Relaxed structures: Y2RuNi3Ga4

One point defect at a time was put into Y2RuNi3Ga4: Ni vacancy (4-fold site); Ga vacancy (site 1 of 3); Ru-on-Y antisite. The perfect cell has 30 atoms. Its lattice was held, and the atoms relaxed.

A neutral Ni vacancy (4-fold site) in Y2RuNi3Ga4 (P-4m2), 30-atom cell, relaxed in r2SCAN:
{"group": "C222", "cell": {"a": 5.85, "b": 17.551, "c": 9.578}, "sites": [["Ga", "2c", 0, 0.5, 0.5], ["Ga", "2d", 0, 0, 0.5], ["Ga", "4h", 0, 0.1576, 0.5], ["Ga", "4h", 0, 0.3426, 0.5], ["Ga", "4k", 0.25, 0.25, 0.1558], ["Ga", "8l", 0.2377, 0.0865, 0.8833], ["Ni", "4g", 0, 0.3289, 0], ["Ni", "4k", 0.25, 0.25, 0.3984], ["Ni", "8l", 0.2474, 0.0785, 0.6388], ["Ru", "2b", 0, 0.5, 0], ["Ru", "4g", 0, 0.1795, 0], ["Y", "4k", 0.25, 0.25, 0.7407], ["Y", "8l", 0.2418, 0.4184, 0.238]]}

A neutral Ni vacancy (4-fold site) in Y2RuNi3Ga4 (P-4m2), 30-atom cell, relaxed in PBEsol:
{"group": "C222", "cell": {"a": 5.788, "b": 17.365, "c": 9.61}, "sites": [["Ga", "2c", 0, 0.5, 0.5], ["Ga", "2d", 0, 0, 0.5], ["Ga", "4h", 0, 0.1567, 0.5], ["Ga", "4h", 0, 0.3433, 0.5], ["Ga", "4k", 0.25, 0.25, 0.1601], ["Ga", "8l", 0.2308, 0.0858, 0.8847], ["Ni", "4g", 0, 0.3299, 0], ["Ni", "4k", 0.25, 0.25, 0.3998], ["Ni", "8l", 0.2471, 0.0779, 0.6416], ["Ru", "2b", 0, 0.5, 0], ["Ru", "4g", 0, 0.182, 0], ["Y", "4k", 0.25, 0.25, 0.7397], ["Y", "8l", 0.2383, 0.4186, 0.2381]]}

A neutral Ga vacancy (site 1 of 3) in Y2RuNi3Ga4 (P-4m2), 30-atom cell, relaxed in r2SCAN:
{"group": "C222", "cell": {"a": 5.85, "b": 17.551, "c": 9.578}, "sites": [["Ga", "2d", 0, 0, 0.5], ["Ga", "4h", 0, 0.1619, 0.5], ["Ga", "4h", 0, 0.3311, 0.5], ["Ga", "4k", 0.25, 0.25, 0.1227], ["Ga", "8l", 0.2466, 0.4202, 0.8509], ["Ni", "2a", 0, 0, 0], ["Ni", "4g", 0, 0.339, 0], ["Ni", "4k", 0.25, 0.25, 0.3739], ["Ni", "8l", 0.166, 0.4445, 0.5892], ["Ru", "2b", 0, 0.5, 0], ["Ru", "4g", 0, 0.1597, 0], ["Y", "4k", 0.25, 0.25, 0.7624], ["Y", "8l", 0.2448, 0.0856, 0.2457]]}

A neutral Ga vacancy (site 1 of 3) in Y2RuNi3Ga4 (P-4m2), 30-atom cell, relaxed in PBEsol:
{"group": "C222", "cell": {"a": 5.788, "b": 17.365, "c": 9.61}, "sites": [["Ga", "2d", 0, 0, 0.5], ["Ga", "4h", 0, 0.1623, 0.5], ["Ga", "4h", 0, 0.3297, 0.5], ["Ga", "4k", 0.25, 0.25, 0.1199], ["Ga", "8l", 0.246, 0.421, 0.8458], ["Ni", "2a", 0, 0, 0], ["Ni", "4g", 0, 0.3411, 0], ["Ni", "4k", 0.25, 0.25, 0.3693], ["Ni", "8l", 0.1634, 0.4447, 0.5898], ["Ru", "2b", 0, 0.5, 0], ["Ru", "4g", 0, 0.1571, 0], ["Y", "4k", 0.25, 0.25, 0.7644], ["Y", "8l", 0.2442, 0.0866, 0.2479]]}

A neutral Ru-on-Y antisite in Y2RuNi3Ga4 (P-4m2), 30-atom cell, relaxed in r2SCAN:
30
Lattice="4.1367 4.1367 0 -4.1367 8.2735 0 0 0 9.5781" pbc="T T T"
Ni 4.084 4.177 0.012
Ru 2.092 6.165 0.011
Ru -2.125 6.436 0.064
Ni -0.189 8.344 0.056
Ga 2.01 8.339 1.081
Ga 2.002 4.057 1.26
Ga -2.33 8.462 1.524
Y -0.039 6.238 2.248
Y -0.037 10.34 2.383
Ru 0.206 1.954 3.007
Ni -2.023 4.094 3.394
Ni 2.074 4.143 3.526
Ni -1.998 8.206 3.792
Ga 0.001 4.08 4.644
Ga 2.155 6.213 4.627
Ga 2.069 2.11 4.749
Ga 4.104 4.17 4.733
Ga -2.007 6.061 4.769
Ga 0.147 8.234 4.774
Ni 0.009 2.078 5.914
Ni 0.111 6.117 5.941
Ni 0.022 10.362 5.9
Y -2.064 8.263 7.155
Y 2.026 4.161 7.265
Y 2.071 8.261 7.316
Ga -0.023 2.036 8.219
Ga -0.039 10.387 8.28
Ga -0.011 6.229 8.351
Ru 2.008 2.011 9.549
Ni -0.021 4.083 9.53

A neutral Ru-on-Y antisite in Y2RuNi3Ga4 (P-4m2), 30-atom cell, relaxed in PBEsol:
30
Lattice="4.093 4.093 0 -4.093 8.1859 0 0 0 9.6104" pbc="T T T"
Ni 3.978 4.092 0.032
Ru 2.09 6.038 0.081
Ru -2.129 6.455 0.068
Ni -0.234 8.27 0.055
Ga 1.966 8.279 1.019
Ga 1.895 3.897 1.314
Ga -2.397 8.407 1.616
Y -0.041 6.177 2.243
Y -0.041 10.19 2.415
Ru 0.247 2.042 2.972
Ni -1.933 4.008 3.319
Ni 2.073 4.153 3.546
Ni -1.928 8.127 3.837
Ga -0.008 0.061 4.723
Ga 0.015 4.084 4.691
Ga 2.12 6.176 4.691
Ga 2.068 2.121 4.766
Ga -1.96 5.965 4.752
Ga 0.219 8.144 4.772
Ni 0.022 2.077 5.934
Ni 0.055 10.262 5.903
Ni 0.094 6.087 6.021
Y -2.016 8.155 7.126
Y 1.977 4.102 7.277
Y -2.037 4.085 7.363
Ga -0.052 1.97 8.221
Ga -0.044 10.278 8.262
Ga 0.008 6.156 8.418
Ni -0.027 3.995 9.547
Ru -2.122 10.098 9.547
